Relaxed structures: ZrTaCo4

In ZrTaCo4, one Co atom in 16 was replaced by Al or Ir. All runs used one cell of 24 atoms, in which the atoms and the lattice relaxed.

ZrTaCo4 (F-43m), spin-polarized, relaxed in r2SCAN:
{"group": "F-43m", "cell": {"a": 6.844}, "sites": [["Co", "16e", 0.1247, 0.1247, 0.3753], ["Ta", "4d", 0.25, 0.25, 0.75], ["Zr", "4a", 0, 0, 0]]}

ZrTaCo4 (F-43m), spin-polarized, relaxed in r2SCAN+rVV10:
{"group": "F-43m", "cell": {"a": 6.823}, "sites": [["Co", "16e", 0.1247, 0.1247, 0.3753], ["Ta", "4d", 0.25, 0.25, 0.75], ["Zr", "4a", 0, 0, 0]]}

Al substituting for Co in ZrTaCo4 (F-43m), 1 in 16, spin-polarized, relaxed in r2SCAN:
{"group": "R3m", "cell": {"a": 9.729, "c": 11.841}, "sites": [["Al", "3a", 0, 0, 0.6244], ["Co", "9b", 0.0844, 0.1688, 0.794], ["Co", "9b", 0.167, 0.334, 0.958], ["Co", "9b", 0.1686, 0.0843, 0.4569], ["Co", "18c", 0.0835, 0.4164, 0.7913], ["Ta", "3a", 0, 0, 0.2504], ["Ta", "9b", 0.1701, 0.3402, 0.5827], ["Zr", "3a", 0, 0, 0.0034], ["Zr", "9b", 0.0043, 0.5022, 0.9998]]}

Al substituting for Co in ZrTaCo4 (F-43m), 1 in 16, spin-polarized, relaxed in PBEsol:
{"group": "R3m", "cell": {"a": 9.6, "c": 11.578}, "sites": [["Al", "3a", 0, 0, 0.6241], ["Co", "9b", 0, 0.5, 0.6243], ["Co", "9b", 0.0848, 0.1696, 0.7927], ["Co", "9b", 0.1692, 0.0846, 0.4568], ["Co", "18c", 0.0834, 0.4163, 0.7912], ["Ta", "3a", 0, 0, 0.251], ["Ta", "9b", 0.1707, 0.3413, 0.5847], ["Zr", "3a", 0, 0, 0.0022], ["Zr", "9b", 0.0051, 0.5026, 0.0001]]}

Al substituting for Co in ZrTaCo4 (F-43m), 1 in 16, spin-polarized, relaxed in r2SCAN+rVV10:
{"group": "R3m", "cell": {"a": 9.7, "c": 11.803}, "sites": [["Al", "3a", 0, 0, 0.6244], ["Co", "9b", 0.0845, 0.169, 0.7937], ["Co", "9b", 0.167, 0.3339, 0.958], ["Co", "9b", 0.1687, 0.0844, 0.4571], ["Co", "18c", 0.0836, 0.4165, 0.7913], ["Ta", "3a", 0, 0, 0.2502], ["Ta", "9b", 0.1701, 0.3402, 0.5827], ["Zr", "3a", 0, 0, 0.0033], ["Zr", "9b", 0.0043, 0.5022, 0.9999]]}

Ir substituting for Co in ZrTaCo4 (F-43m), 1 in 16, spin-polarized, relaxed in r2SCAN:
{"group": "R3m", "cell": {"a": 9.688, "c": 12.04}, "sites": [["Co", "9b", 0.0024, 0.5012, 0.6252], ["Co", "9b", 0.0845, 0.169, 0.7953], ["Co", "9b", 0.1686, 0.0843, 0.453], ["Co", "18c", 0.0843, 0.4171, 0.7929], ["Ir", "3a", 0, 0, 0.6238], ["Ta", "3a", 0, 0, 0.2401], ["Ta", "9b", 0.0059, 0.5029, 0.2517], ["Zr", "3a", 0, 0, 0.9952], ["Zr", "9b", 0.0063, 0.5031, 0.0027]]}

Ir substituting for Co in ZrTaCo4 (F-43m), 1 in 16, spin-polarized, relaxed in PBEsol:
{"group": "R3m", "cell": {"a": 9.543, "c": 11.79}, "sites": [["Co", "9b", 0.0003, 0.5002, 0.6249], ["Co", "9b", 0.0842, 0.1683, 0.7966], ["Co", "9b", 0.1681, 0.0841, 0.4534], ["Co", "18c", 0.0837, 0.4166, 0.7919], ["Ir", "3a", 0, 0, 0.6247], ["Ta", "3a", 0, 0, 0.2491], ["Ta", "9b", 0.1684, 0.3368, 0.5825], ["Zr", "3a", 0, 0, 0.0021], ["Zr", "9b", 0.003, 0.5015, 0.0001]]}

Ir substituting for Co in ZrTaCo4 (F-43m), 1 in 16, spin-polarized, relaxed in r2SCAN+rVV10:
{"group": "R3m", "cell": {"a": 9.658, "c": 11.999}, "sites": [["Co", "9b", 0.0022, 0.5011, 0.6252], ["Co", "9b", 0.0844, 0.1688, 0.7957], ["Co", "9b", 0.1683, 0.0842, 0.4529], ["Co", "18c", 0.0842, 0.417, 0.7929], ["Ir", "3a", 0, 0, 0.624], ["Ta", "3a", 0, 0, 0.2415], ["Ta", "9b", 0.005, 0.5025, 0.251], ["Zr", "3a", 0, 0, 0.9963], ["Zr", "9b", 0.0054, 0.5027, 0.0022]]}
